Computed properties of VMo5N3 (P3m1)

This crystal was built from WMo5N3 (P3m1; itself made from Mo2N by substitution) by replacing W by V.

Structure relaxed by r2SCAN in our DFT code. Relaxed separately: the hybrid HSE06 (our DFT code) and PBEsol (our DFT code).

Computing times, on virtual CPUs of a shared AMD EPYC server
Method | k-points | One run
r2SCAN (our DFT code) | 13×13×2 | 35 s on 1 CPU
r2SCAN (VASP) | 13×13×2 | not given
PBEsol (our DFT code) | 13×13×2 | 22 s on 1 CPU
r2SCAN+SOC (our DFT code) | 13×13×2 | 1.9 min on 1 CPU
mBEEF (VASP) | 13×13×2 | not given
HSE06 (our DFT code) | 12×12×2 | 54 s on 4 CPUs
HSE12s (our DFT code) | 12×12×2 | 54 s on 4 CPUs
One run is the wall time to compute the 9-atom cell from scratch, at fixed geometry with those k-points, plus any analysis of its bands, orbitals and charges, which differs between methods.

HSE06 tends to make a metal's bands too wide and its moments too large, so a GGA is often nearer to measurement. The density of states is a broadened average over interpolated bands, and can be 20% or more from the value at the Fermi level itself.

The crystal is trigonal (P3m1). Its primitive cell in JSON:
{"lattice_angstrom": [[-1.4351, -2.4857, 0.0], [2.8703, 0.0, 0.0], [0.0, 0.0, 14.7815]], "species": ["N", "N", "N", "Mo", "Mo", "Mo", "Mo", "Mo", "V"], "fractional": [[0.0, 0.0, 0.9984], [0.6667, 0.3333, 0.3369], [0.3333, 0.6667, 0.6605], [0.0, 0.0, 0.2451], [0.0, 0.0, 0.7507], [0.6667, 0.3333, 0.0902], [0.3333, 0.6667, 0.9063], [0.3333, 0.6667, 0.4286], [0.6667, 0.3333, 0.5831]]}

Formation energy (eV/atom): r2SCAN gives −0.403, HSE06 gives −0.316, PBEsol gives −0.467
Volume per atom (Å³): r2SCAN gives 11.72, HSE06 gives 11.47, PBEsol gives 11.52
Bulk modulus (GPa): PBEsol gives 316
Density of states at E_F (states/eV per atom): r2SCAN gives 0.60, HSE06 gives 0.41, PBEsol gives 0.61
Shear modulus (GPa): PBEsol gives 98

It has no band gap in r2SCAN, and the states at the Fermi level are mainly Mo d and V d. It has none in HSE06 or HSE12s either. The machine-learned potential PET-OMAD-S disagrees on the shear modulus, giving 129 GPa.

At 0 K, the machine-learned potential PET-OMAD-S finds no imaginary vibration in a supercell of 36 atoms.